Relaxed structures: HfO2

The outermost plane of O on both faces of a (110) film of HfO2 was replaced by S or Se. The film has 36 atoms in its cell. They relaxed, at the in-plane lattice that an earlier step gave it.

A (110) film of HfO2, about 11 Å thick, relaxed in PBEsol:
36
Lattice="7.2462 0 0 0 5.0415 0 0 0 22.4597" pbc="T T F"
O 1.027 1.185 6.546
O 3.873 3.378 6.56
O 1.114 3.797 6.706
Hf 2.768 4.955 7.026
Hf 6.684 5.039 6.997
O 4.775 0.813 7.073
O 6.284 3.219 7.832
Hf 0.993 2.496 8.263
Hf 4.434 2.528 8.281
O 2.682 1.249 8.643
O 7.084 0.713 8.75
O 2.715 3.789 8.746
O 4.826 1.231 10.104
O 0.396 3.205 10.139
O 4.91 3.762 10.185
Hf 3.113 0.003 10.441
Hf 6.564 5.006 10.612
O 1.277 0.681 11.004
O 2.797 3.202 11.455
Hf 4.755 2.485 11.848
Hf 0.96 2.523 12.019
O 3.678 0.684 12.321
O 6.409 1.241 12.275
O 6.494 3.752 12.355
O 1.359 1.268 13.714
O 4.236 3.234 13.71
O 1.392 3.77 13.816
Hf 6.886 0.007 14.179
Hf 3.081 5.017 14.197
O 5.035 0.698 14.628
Hf 1.306 2.434 15.434
O 6.545 3.334 15.386
Hf 4.636 2.518 15.463
O 2.96 1.276 15.754
O 0.2 0.857 15.9
O 3.046 3.705 15.914

A (110) film of HfO2, about 11 Å thick, relaxed in r2SCAN:
36
Lattice="7.2462 0 0 0 5.0415 0 0 0 22.4597" pbc="T T F"
O 1.018 1.187 6.522
O 3.875 3.379 6.539
O 1.113 3.795 6.698
Hf 2.768 4.953 6.996
Hf 6.68 5.035 6.97
O 4.776 0.816 7.055
O 6.278 3.219 7.825
Hf 0.987 2.492 8.257
Hf 4.434 2.524 8.27
O 2.677 1.25 8.62
O 7.079 0.705 8.731
O 2.722 3.793 8.73
O 4.817 1.24 10.099
O 0.399 3.203 10.136
O 4.911 3.768 10.195
Hf 3.111 0 10.432
Hf 6.567 5.005 10.6
O 1.28 0.685 10.999
O 2.793 3.205 11.461
Hf 4.753 2.485 11.859
Hf 0.963 2.52 12.028
O 3.674 0.683 12.324
O 6.409 1.247 12.265
O 6.503 3.761 12.361
O 1.352 1.272 13.73
O 4.24 3.226 13.729
O 1.396 3.771 13.84
Hf 6.886 0.003 14.19
Hf 3.087 5.013 14.203
O 5.042 0.698 14.635
O 6.544 3.336 15.405
Hf 1.306 2.432 15.463
Hf 4.64 2.514 15.49
O 2.961 1.275 15.761
O 0.198 0.858 15.921
O 3.056 3.707 15.938

A (110) film of HfO2, about 11 Å thick, with S for the outermost O, relaxed in PBEsol:
36
Lattice="7.2462 0 0 0 5.0415 0 0 0 22.3686" pbc="T T F"
S 4.448 3.599 5.688
S 0.895 1.235 5.825
S 1.082 3.664 5.893
Hf 6.291 4.875 6.804
Hf 2.867 5.018 6.896
O 4.685 1.025 7.163
O 6.257 3.256 8.025
Hf 0.95 2.448 8.181
Hf 4.415 2.503 8.491
O 7.082 0.691 8.585
O 2.771 3.797 8.58
O 2.592 1.237 8.677
O 4.791 1.205 10.06
O 0.488 3.201 10.092
O 4.903 3.739 10.269
Hf 3.085 5.007 10.393
Hf 6.613 4.967 10.414
O 1.267 0.623 10.997
O 2.806 3.143 11.372
Hf 4.707 2.446 11.954
Hf 0.988 2.486 11.976
O 6.417 1.218 12.099
O 3.586 0.68 12.277
O 6.529 3.726 12.309
O 1.482 3.757 13.691
O 1.302 1.276 13.789
O 4.238 3.211 13.784
Hf 6.905 5.023 13.878
Hf 3.124 4.969 14.187
O 5.063 0.735 14.344
O 6.635 3.546 15.205
Hf 1.207 2.497 15.472
Hf 5.029 2.355 15.565
S 2.992 1.144 16.476
S 3.179 3.756 16.544
S 6.872 1.078 16.681

A (110) film of HfO2, about 11 Å thick, with Se for the outermost O, relaxed in PBEsol:
36
Lattice="7.2462 0 0 0 5.0415 0 0 0 22.3686" pbc="T T F"
Se 4.43 3.529 5.515
Se 0.929 1.248 5.654
Se 1.033 3.696 5.654
Hf 6.25 4.844 6.838
Hf 2.882 0.003 6.917
O 4.685 1.022 7.185
O 6.259 3.184 7.983
Hf 0.954 2.459 8.205
Hf 4.371 2.527 8.48
O 7.122 0.653 8.586
O 2.696 3.811 8.59
O 2.589 1.24 8.718
O 4.812 1.236 10.067
O 0.455 3.192 10.089
O 4.899 3.766 10.233
Hf 3.095 5.024 10.397
Hf 6.608 4.998 10.435
O 1.267 0.618 11.026
O 2.807 3.138 11.343
Hf 4.712 2.477 11.933
Hf 0.979 2.503 11.972
O 6.421 1.245 12.135
O 3.619 0.671 12.279
O 6.508 3.757 12.302
O 1.485 3.761 13.65
O 1.378 1.29 13.779
O 4.198 3.174 13.783
Hf 6.949 0.006 13.888
Hf 3.12 4.98 14.164
O 5.061 0.664 14.386
O 6.635 3.542 15.184
Hf 5.069 2.323 15.531
Hf 1.192 2.524 15.452
Se 3.041 1.175 16.715
Se 3.145 3.768 16.715
Se 6.889 1.008 16.854

A (110) film of HfO2, about 11 Å thick, with Se for the outermost O, relaxed in r2SCAN:
36
Lattice="7.2462 0 0 0 5.0415 0 0 0 22.3686" pbc="T T F"
Se 4.497 3.68 5.292
Se 0.961 1.216 5.581
Se 1.064 3.657 5.64
Hf 6.263 4.876 6.724
Hf 2.912 0.011 6.842
O 4.698 1.016 7.199
O 6.211 3.3 7.994
Hf 0.95 2.449 8.153
O 2.815 3.804 8.542
O 7.08 0.727 8.563
Hf 4.42 2.475 8.554
O 2.58 1.242 8.686
O 4.772 1.174 10.082
O 0.51 3.19 10.057
O 4.91 3.715 10.299
Hf 6.62 4.945 10.363
Hf 3.072 4.98 10.389
O 1.265 0.591 11.008
O 2.809 3.112 11.361
Hf 4.7 2.424 12.005
Hf 1.002 2.459 11.979
O 6.41 1.194 12.069
O 3.564 0.669 12.311
O 6.548 3.695 12.287
O 1.494 3.763 13.682
O 1.259 1.283 13.826
O 4.24 3.248 13.806
Hf 6.9 4.996 13.815
Hf 3.123 4.97 14.216
O 5.109 0.779 14.375
O 6.622 3.537 15.169
Hf 1.162 2.532 15.526
Hf 5.057 2.355 15.645
Se 3.01 1.137 16.728
Se 3.113 3.737 16.788
Se 6.823 1.159 17.077
